Relaxed structures: InP

In InP, a fraction x of the In atoms was replaced by Ga. Every composition used one cell of 8 atoms with 4 of these sites, and the atoms and the lattice relaxed.

In3GaP4 (P-43m), relaxed in PBEsol (VASP):
{"group": "P-43m", "cell": {"a": 5.767}, "sites": [["Ga", "1a", 0, 0, 0], ["In", "3c", 0, 0.5, 0.5], ["P", "4e", 0.239, 0.239, 0.239]]}

InGa3P4 (P-43m), relaxed in PBEsol (VASP):
{"group": "P-43m", "cell": {"a": 5.547}, "sites": [["Ga", "3c", 0, 0.5, 0.5], ["In", "1a", 0, 0, 0], ["P", "4e", 0.2602, 0.2602, 0.2602]]}

GaP (F-43m), relaxed in PBE (GPAW):
{"group": "F-43m", "cell": {"a": 5.544}, "sites": [["Ga", "4a", 0, 0, 0], ["P", "4c", 0.25, 0.25, 0.25]]}
